Relaxed structures: Si3Ge2Sn

In Si3Ge2Sn, every Si atom was replaced by V, Zr or Mo. Each began in the structure of Si3Ge2Sn, and the atoms and the lattice relaxed within its symmetry.

V3Ge2Sn (P3m1), spin-polarized, unstable to distortion according to a learned potential, relaxed in PBEsol (doubtful):
{"group": "P3m1", "cell": {"a": 3.94, "c": 16.721}, "sites": [["Ge", "1a", 0, 0, 0.013], ["Ge", "1a", 0, 0, 0.4214], ["Ge", "1b", "1/3", "2/3", 0.0866], ["Ge", "1c", "2/3", "1/3", 0.9139], ["Sn", "1b", "1/3", "2/3", 0.5073], ["Sn", "1c", "2/3", "1/3", 0.7548], ["V", "1a", 0, 0, 0.2724], ["V", "1a", 0, 0, 0.8566], ["V", "1b", "1/3", "2/3", 0.2365], ["V", "1b", "1/3", "2/3", 0.6711], ["V", "1c", "2/3", "1/3", 0.173], ["V", "1c", "2/3", "1/3", 0.3433]]}

Zr3Ge2Sn (P3m1), unstable to distortion according to a learned potential, relaxed in PBEsol:
{"group": "P3m1", "cell": {"a": 4.536, "c": 15.228}, "sites": [["Ge", "1a", 0, 0, 0.5793], ["Ge", "1a", 0, 0, 0.9996], ["Ge", "1b", "1/3", "2/3", 0.0642], ["Ge", "1c", "2/3", "1/3", 0.9118], ["Sn", "1b", "1/3", "2/3", 0.4494], ["Sn", "1c", "2/3", "1/3", 0.7293], ["Zr", "1a", 0, 0, 0.3297], ["Zr", "1a", 0, 0, 0.8195], ["Zr", "1b", "1/3", "2/3", 0.2457], ["Zr", "1b", "1/3", "2/3", 0.6393], ["Zr", "1c", "2/3", "1/3", 0.1267], ["Zr", "1c", "2/3", "1/3", 0.3557]]}

Mo3Ge2Sn (P3m1), spin-polarized, unstable to distortion according to a learned potential, relaxed in PBEsol:
{"group": "P3m1", "cell": {"a": 4.099, "c": 16.495}, "sites": [["Ge", "1a", 0, 0, 0.0094], ["Ge", "1a", 0, 0, 0.4356], ["Ge", "1b", "1/3", "2/3", 0.0759], ["Ge", "1c", "2/3", "1/3", 0.9094], ["Mo", "1a", 0, 0, 0.2822], ["Mo", "1a", 0, 0, 0.8483], ["Mo", "1b", "1/3", "2/3", 0.2295], ["Mo", "1b", "1/3", "2/3", 0.6801], ["Mo", "1c", "2/3", "1/3", 0.1673], ["Mo", "1c", "2/3", "1/3", 0.3453], ["Sn", "1b", "1/3", "2/3", 0.518], ["Sn", "1c", "2/3", "1/3", 0.749]]}
